Ti5Pd3 (P4/mmm)

The starting structure is a calculated one from the Alexandria database (agm003290658).

We optimised the atoms and lattice with plane-wave r2SCAN in our DFT code, keeping the symmetry. We then ran the hybrid HSE06 (our DFT code) on the result. For comparison we relaxed it with PBEsol (our DFT code) and the machine-learned potential SevenNet-0.

Computing times, on virtual CPUs of a shared AMD EPYC server
Method | k-points | One run
r2SCAN (our DFT code) | 12×12×3 | 52 s on 1 CPU
r2SCAN (VASP) | 12×12×3 | not given
PBEsol (our DFT code) | 12×12×3 | 31 s on 1 CPU
r2SCAN (our DFT code, second run) | 12×12×3 | 38 s on 1 CPU
HSE06 (our DFT code) | 11×11×3 | 45 s on 8 CPUs
SevenNet-0 | n/a | under 1 s on 1 CPU
One run is the wall time to compute the 8-atom cell from scratch, at fixed geometry with those k-points, plus any analysis of its bands, orbitals and charges, which differs between methods.

HSE06 tends to make a metal's bands too wide and its moments too large, so a GGA is often nearer to measurement. The density of states is a broadened average over interpolated bands, and can be 20% or more from the value at the Fermi level itself.

The crystal is tetragonal (P4/mmm). Its primitive cell in extended XYZ format, in Å:
8
Lattice="2.9225 0 0 0 2.9225 0 0 0 14.8295" pbc="T T T"
Ti 0 0 0
Ti 0 0 3.671
Ti 0 0 11.158
Ti 1.461 1.461 5.558
Ti 1.461 1.461 9.272
Pd 0 0 7.415
Pd 1.461 1.461 1.885
Pd 1.461 1.461 12.944

Property | r2SCAN | HSE06 | PBEsol | SevenNet-0
Formation energy (eV/atom) | −0.468 | n/a | −0.473 | −0.534
Volume per atom (Å³) | 15.83 | n/a | 15.45 | 16.15
Bulk modulus (GPa) | n/a | n/a | 159 | 149
Density of states at E_F (states/eV per atom) | 0.77 | 0.54 | 0.79 | n/a
Shear modulus (GPa) | n/a | n/a | 60 | 20
Debye temperature from elasticity (K) | n/a | n/a | 380 | 221
Highest phonon at Γ (cm⁻¹) | n/a | n/a | 307 | 248

It has no band gap in r2SCAN, and the states at the Fermi level are mainly Ti d. It has none in HSE06 either. The force field MEAM has no result, as it relaxes the parent to another structure.

At 0 K, PBEsol finds no imaginary vibration at the zone centre.